Relaxed structures: La3Zn2Sn2

In La3Zn2Sn2, a fraction x of the Zn atoms was replaced by Cd. Every composition used one cell of 7 atoms with 2 of these sites, and the atoms and the lattice relaxed.

La3Zn2Sn2 (Immm), relaxed in TM (VASP):
{"group": "Immm", "cell": {"a": 4.44, "b": 4.506, "c": 19.333}, "sites": [["La", "2a", 0, 0, 0], ["La", "4j", 0, 0.5, 0.3157], ["Sn", "4j", 0, 0.5, 0.1397], ["Zn", "4i", 0, 0, 0.4385]]}

La3Zn2Sn2 (Immm), relaxed in HSE06 (our DFT code):
{"group": "Immm", "cell": {"a": 4.486, "b": 4.622, "c": 19.457}, "sites": [["La", "2a", 0, 0, 0], ["La", "4j", 0, 0.5, 0.3175], ["Sn", "4j", 0, 0.5, 0.1418], ["Zn", "4i", 0, 0, 0.4379]]}

La3Zn2Sn2 (Immm), relaxed in AM05 (SIESTA):
{"group": "Immm", "cell": {"a": 4.436, "b": 4.482, "c": 19.378}, "sites": [["La", "2a", 0, 0, 0], ["La", "4j", 0, 0.5, 0.3159], ["Sn", "4j", 0, 0.5, 0.1406], ["Zn", "4i", 0, 0, 0.4383]]}

La3ZnCdSn2 (Imm2), unstable to distortion according to a learned potential, relaxed in PBEsol (our DFT code):
{"group": "Imm2", "cell": {"a": 4.488, "b": 4.508, "c": 19.731}, "sites": [["Cd", "2a", 0, 0, 0.4389], ["La", "2a", 0, 0, 0.0034], ["La", "2b", 0, 0.5, 0.1842], ["La", "2b", 0, 0.5, 0.8117], ["Sn", "2b", 0, 0.5, 0.3536], ["Sn", "2b", 0, 0.5, 0.6412], ["Zn", "2a", 0, 0, 0.567]]}

La3ZnCdSn2 (Imm2), unstable to distortion according to a learned potential, relaxed in MS0 (VASP):
{"group": "Imm2", "cell": {"a": 4.512, "b": 4.578, "c": 19.794}, "sites": [["Cd", "2a", 0, 0, 0.5612], ["La", "2a", 0, 0, 0.9963], ["La", "2b", 0, 0.5, 0.3172], ["La", "2b", 0, 0.5, 0.6865], ["Sn", "2b", 0, 0.5, 0.147], ["Sn", "2b", 0, 0.5, 0.8583], ["Zn", "2a", 0, 0, 0.4334]]}

La3ZnCdSn2 (Imm2), unstable to distortion according to a learned potential, relaxed in TM (VASP):
{"group": "Imm2", "cell": {"a": 4.474, "b": 4.53, "c": 19.844}, "sites": [["Cd", "2a", 0, 0, 0.4388], ["La", "2a", 0, 0, 0.0034], ["La", "2b", 0, 0.5, 0.1847], ["La", "2b", 0, 0.5, 0.8111], ["Sn", "2b", 0, 0.5, 0.3549], ["Sn", "2b", 0, 0.5, 0.6404], ["Zn", "2a", 0, 0, 0.5667]]}

La3ZnCdSn2 (Imm2), unstable to distortion according to a learned potential, relaxed in HSE06 (our DFT code):
{"group": "Imm2", "cell": {"a": 4.544, "b": 4.64, "c": 19.898}, "sites": [["Cd", "2a", 0, 0, 0.5615], ["La", "2a", 0, 0, 0.9964], ["La", "2b", 0, 0.5, 0.3179], ["La", "2b", 0, 0.5, 0.6857], ["Sn", "2b", 0, 0.5, 0.1483], ["Sn", "2b", 0, 0.5, 0.857], ["Zn", "2a", 0, 0, 0.4331]]}

La3ZnCdSn2 (Imm2), unstable to distortion according to a learned potential, relaxed in AM05 (SIESTA):
{"group": "Imm2", "cell": {"a": 4.455, "b": 4.524, "c": 19.899}, "sites": [["Cd", "2a", 0, 0, 0.4391], ["La", "2a", 0, 0, 0.0038], ["La", "2b", 0, 0.5, 0.1845], ["La", "2b", 0, 0.5, 0.8113], ["Sn", "2b", 0, 0.5, 0.3535], ["Sn", "2b", 0, 0.5, 0.6413], ["Zn", "2a", 0, 0, 0.5665]]}

La3Cd2Sn2 (Immm), unstable to distortion according to a learned potential, relaxed in HSE06 (our DFT code):
{"group": "Immm", "cell": {"a": 4.609, "b": 4.635, "c": 20.381}, "sites": [["Cd", "4i", 0, 0, 0.4339], ["La", "2a", 0, 0, 0], ["La", "4j", 0, 0.5, 0.3141], ["Sn", "4j", 0, 0.5, 0.149]]}

La3Cd2Sn2 (Immm), unstable to distortion according to a learned potential, relaxed in AM05 (SIESTA):
{"group": "Immm", "cell": {"a": 4.428, "b": 4.607, "c": 20.421}, "sites": [["Cd", "4i", 0, 0, 0.4344], ["La", "2a", 0, 0, 0], ["La", "4j", 0, 0.5, 0.1889], ["Sn", "4j", 0, 0.5, 0.3528]]}
